Relaxed structures: GdCoIn5

In GdCoIn5, every In atom was replaced by Al or Pb. Each began in the structure of GdCoIn5, and the atoms and the lattice relaxed within its symmetry.

GdCoIn5 (P4/mmm), spin-polarized, relaxed in r2SCAN (VASP):
{"group": "P4/mmm", "cell": {"a": 4.558, "c": 7.477}, "sites": [["Co", "1b", 0, 0, 0.5], ["Gd", "1a", 0, 0, 0], ["In", "1c", 0.5, 0.5, 0], ["In", "4i", 0, 0.5, 0.3083]]}

GdCoAl5 (P4/mmm), spin-polarized, relaxed in r2SCAN (VASP):
{"group": "P4/mmm", "cell": {"a": 4.183, "c": 6.85}, "sites": [["Al", "1c", 0.5, 0.5, 0], ["Al", "4i", 0, 0.5, 0.3127], ["Co", "1b", 0, 0, 0.5], ["Gd", "1a", 0, 0, 0]]}

GdCoPb5 (P4/mmm), spin-polarized, relaxed in r2SCAN (VASP):
{"group": "P4/mmm", "cell": {"a": 4.807, "c": 8.041}, "sites": [["Co", "1b", 0, 0, 0.5], ["Gd", "1a", 0, 0, 0], ["Pb", "1c", 0.5, 0.5, 0], ["Pb", "4i", 0, 0.5, 0.3042]]}

GdCoPb5 (P4/mmm), held on the lattice of GdCoIn5, spin-polarized, relaxed in PBEsol (our DFT code):
{"group": "P4/mmm", "cell": {"a": 4.517, "c": 7.408}, "sites": [["Co", "1b", 0, 0, 0.5], ["Gd", "1a", 0, 0, 0], ["Pb", "1c", 0.5, 0.5, 0], ["Pb", "4i", 0, 0.5, 0.3022]]}

GdCoPb5 (P4/mmm), held on the lattice of GdCoIn5, spin-polarized, relaxed in r2SCAN (VASP):
{"group": "P4/mmm", "cell": {"a": 4.558, "c": 7.475}, "sites": [["Co", "1b", 0, 0, 0.5], ["Gd", "1a", 0, 0, 0], ["Pb", "1c", 0.5, 0.5, 0], ["Pb", "4i", 0, 0.5, 0.3023]]}
